Computed properties of Pd2Au2In3Sn (Amm2)

The starting structure is that of Au4In3Sn (Pmm2), with 1/2 of the Au replaced by Pd in one ordered arrangement.

Method
LDA: plane-wave DFT (VASP), gave the structure
MACE-MPA-0: machine-learned potential, relaxed for itself

Computing times, on virtual CPUs of a shared server
Method | k-points | One run
LDA (VASP) | 7×5×5 | 2.4 min on 8 CPUs
LAK (VASP) | 7×5×5 | 7.4 min on 16 CPUs
MACE-MPA-0 | n/a | under 1 s on 1 CPU
One run is the wall time to compute the 16-atom cell from scratch, at fixed geometry with those k-points, plus any analysis of its bands, orbitals and charges, which differs between methods.

The density of states is a broadened average over interpolated bands, and can be 20% or more from the value at the Fermi level itself. The k-mesh alone can make changes of about 3% in the density of states, so its trend here is hardly resolved.

Structure
The crystal is orthorhombic (Amm2). Its primitive cell in POSCAR format:
Pd2Au2In3Sn
1.0
0 0 -4.2453
10.3983 3.4243 0
10.3983 -3.4243 0
Pd In Sn Au
4 6 2 4
Direct
0.5 0.7088 0.2038
0.5 0.2038 0.7088
0.5 0.2086 0.2086
0 0.2933 0.2933
0.5 0.5686 0.5686
0 0.9277 0.9277
0 0.4143 0.9398
0.5 0.0766 0.0766
0 0.4259 0.4259
0 0.9398 0.4143
0.5 0.5644 0.0878
0.5 0.0878 0.5644
0.5 0.7014 0.7014
0 0.7933 0.7933
0 0.2906 0.7952
0 0.7952 0.2906

Properties
Formation energy (eV/atom): LDA gives −0.353, MACE-MPA-0 gives −0.328
Volume per atom (Å³): LDA gives 18.90, MACE-MPA-0 gives 20.50
Bulk modulus (GPa): MACE-MPA-0 gives 70
Density of states within 0.4 eV of E_F (states/eV per atom): LDA gives 0.34

It has no band gap in LDA.

Stability
At 0 K, MACE-MPA-0 finds it unstable, with imaginary vibration in a supercell of 64 atoms (down to 27i cm⁻¹).